Relaxed structures: LiF2H

In LiF2H, every Li atom was replaced by Na, K or Ag. Each began in the structure of LiF2H, and the atoms and the lattice relaxed within its symmetry.

LiF2H (P63/mmc), relaxed in r2SCAN (our DFT code):
{"group": "P6_3/mmc", "cell": {"a": 2.958, "c": 8.739}, "sites": [["F", "4f", "1/3", "2/3", 0.1202], ["H", "2c", "1/3", "2/3", 0.25], ["Li", "2a", 0, 0, 0]]}

LiF2H (P63/mmc), relaxed in TM (VASP):
{"group": "P6_3/mmc", "cell": {"a": 2.92, "c": 8.814}, "sites": [["F", "4f", "1/3", "2/3", 0.1195], ["H", "2c", "1/3", "2/3", 0.25], ["Li", "2a", 0, 0, 0]]}

NaF2H (P63/mmc), relaxed in r2SCAN (our DFT code):
{"group": "P6_3/mmc", "cell": {"a": 3.423, "c": 9.153}, "sites": [["F", "4f", "1/3", "2/3", 0.126], ["H", "2c", "1/3", "2/3", 0.25], ["Na", "2a", 0, 0, 0]]}

NaF2H (P63/mmc), relaxed in PBEsol (VASP):
{"group": "P6_3/mmc", "cell": {"a": 3.459, "c": 9.19}, "sites": [["F", "4f", "1/3", "2/3", 0.1255], ["H", "2c", "1/3", "2/3", 0.25], ["Na", "2a", 0, 0, 0]]}

NaF2H (P63/mmc), relaxed in TM (VASP):
{"group": "P6_3/mmc", "cell": {"a": 3.37, "c": 9.288}, "sites": [["F", "4f", "1/3", "2/3", 0.126], ["H", "2c", "1/3", "2/3", 0.25], ["Na", "2a", 0, 0, 0]]}

KF2H (P63/mmc), relaxed in r2SCAN (our DFT code):
{"group": "P6_3/mmc", "cell": {"a": 4.041, "c": 9.611}, "sites": [["F", "4f", "1/3", "2/3", 0.1318], ["H", "2c", "1/3", "2/3", 0.25], ["K", "2a", 0, 0, 0]]}

KF2H (P63/mmc), relaxed in PBEsol (VASP):
{"group": "P6_3/mmc", "cell": {"a": 4.026, "c": 9.651}, "sites": [["F", "4f", "1/3", "2/3", 0.1313], ["H", "2c", "1/3", "2/3", 0.25], ["K", "2a", 0, 0, 0]]}

KF2H (P63/mmc), relaxed in TM (VASP):
{"group": "P6_3/mmc", "cell": {"a": 4.002, "c": 9.683}, "sites": [["F", "4f", "1/3", "2/3", 0.1309], ["H", "2c", "1/3", "2/3", 0.25], ["K", "2a", 0, 0, 0]]}
